Relaxed structures: Au7Ag2In2

In Au7Ag2In2, every Ag atom was replaced by Ni, Cu or Pd. Each began in the structure of Au7Ag2In2, and the atoms and the lattice relaxed within its symmetry.

Au7Ag2In2 (Immm), relaxed in PBEsol (VASP):
{"group": "Immm", "cell": {"a": 3.939, "b": 8.077, "c": 12.714}, "sites": [["Ag", "4i", 0, 0, 0.1668], ["Au", "2b", 0, 0.5, 0.5], ["Au", "4j", 0, 0.5, 0.1683], ["Au", "8l", 0, 0.2482, 0.3368], ["In", "4g", 0, 0.2769, 0]]}

Au7Ni2In2 (Immm), relaxed in PBEsol (VASP):
{"group": "Immm", "cell": {"a": 3.846, "b": 7.794, "c": 12.569}, "sites": [["Au", "2b", 0, 0.5, 0.5], ["Au", "4j", 0, 0.5, 0.1703], ["Au", "8l", 0, 0.2563, 0.3344], ["In", "4g", 0, 0.2701, 0], ["Ni", "4i", 0, 0, 0.1649]]}

Au7Cu2In2 (Immm), relaxed in PBEsol (VASP):
{"group": "Immm", "cell": {"a": 3.698, "b": 8.023, "c": 12.901}, "sites": [["Au", "2b", 0, 0.5, 0.5], ["Au", "4j", 0, 0.5, 0.1709], ["Au", "8l", 0, 0.2625, 0.336], ["Cu", "4i", 0, 0, 0.1704], ["In", "4g", 0, 0.2834, 0]]}

Au7Pd2In2 (Immm), relaxed in PBEsol (VASP):
{"group": "Immm", "cell": {"a": 4.082, "b": 7.685, "c": 12.512}, "sites": [["Au", "2b", 0, 0.5, 0.5], ["Au", "4j", 0, 0.5, 0.1708], ["Au", "8l", 0, 0.244, 0.3355], ["In", "4g", 0, 0.2681, 0], ["Pd", "4i", 0, 0, 0.1593]]}

Au7Cu2In2 (Immm), held on the lattice of Au7Ag2In2, relaxed in r2SCAN (VASP):
{"group": "Immm", "cell": {"a": 3.98, "b": 8.2, "c": 12.8}, "sites": [["Au", "2b", 0, 0.5, 0.5], ["Au", "4j", 0, 0.5, 0.1647], ["Au", "8l", 0, 0.263, 0.3345], ["Cu", "4i", 0, 0, 0.1836], ["In", "4g", 0, 0.2678, 0]]}

Au7Cu2In2 (Immm), held on the lattice of Au7Ag2In2, relaxed in PBEsol (VASP):
{"group": "Immm", "cell": {"a": 3.939, "b": 8.076, "c": 12.714}, "sites": [["Au", "2b", 0, 0.5, 0.5], ["Au", "4j", 0, 0.5, 0.1683], ["Au", "8l", 0, 0.2603, 0.3346], ["Cu", "4i", 0, 0, 0.1775], ["In", "4g", 0, 0.2703, 0]]}
